Crystal record: Sr4Pb3O10 (I4/mmm)

This crystal was derived from Sr4Sn3O10 (I4/mmm) by replacing Sn by Pb.

How was it computed?
HSE06: hybrid DFT (VASP), gave the structure
r2SCAN: meta-GGA DFT (VASP), relaxed for itself
SevenNet-0: machine-learned potential, relaxed for itself

Computing times, on virtual CPUs of a shared Intel Xeon server
Method | k-points | One run
HSE06 (VASP) | 3×3×3 | 22 min on 16 CPUs
r2SCAN (VASP) | 7×7×7 | 3.8 min on 6 CPUs
TPSS (VASP) | 7×7×7 | 7.3 min on 4 CPUs
mTASK (VASP) | 7×7×7 | 3.3 min on 6 CPUs
SevenNet-0 | n/a | under 1 s on 1 CPU
One run is the wall time to compute the 17-atom cell from scratch, at fixed geometry with those k-points, plus any analysis of its bands, orbitals and charges, which differs between methods. Semilocal runs correct the energies, forces and stresses of HSE06 (VASP) for a coarse k-mesh, and a single run's time leaves them out.

A machine-learned potential finds that this structure, once disturbed, distorts and gains at least 57 meV per atom. Spin-orbit coupling is left out of the properties listed below, though the crystal holds Pb. The HSE06 k-mesh is coarse, which can put its gap about 0.1 eV off.

What does the calculation predict?
Property | Method and value
Band gap (eV) | HSE06 gives 0.74, r2SCAN gives 0.12
Formation energy (eV/atom) | HSE06 gives −1.800, r2SCAN gives −2.003, SevenNet-0 gives −1.801
Volume per atom (Å³) | HSE06 gives 15.43, r2SCAN gives 15.63, SevenNet-0 gives 16.17

In HSE06 the conduction edge is mainly Pb s and O p.

What is known of its stability?
At 0 K, SevenNet-0 finds it unstable, with imaginary vibration at the zone centre (down to 101i cm⁻¹).

Where are the atoms?
The crystal is tetragonal (I4/mmm). Its primitive cell in extended XYZ format, in Å:
17
Lattice="0 -4.2296 0 0 0 -4.2296 14.6599 -2.1148 2.1148" pbc="T T T"
O 0 -2.115 0
O 0 0 -2.115
O 12.556 -2.115 -2.115
O 2.104 -4.23 0
O 8.326 -2.115 -2.115
O 6.333 -4.23 0
O 10.495 -4.23 -2.115
O 4.165 -2.115 0
O 10.495 -2.115 0
O 4.165 -4.23 -2.115
Sr 5.961 -2.115 -2.115
Sr 8.699 -4.23 0
Sr 2.056 -2.115 -2.115
Sr 12.603 -4.23 0
Pb 0 0 0
Pb 10.433 -2.115 -2.115
Pb 4.227 -4.23 0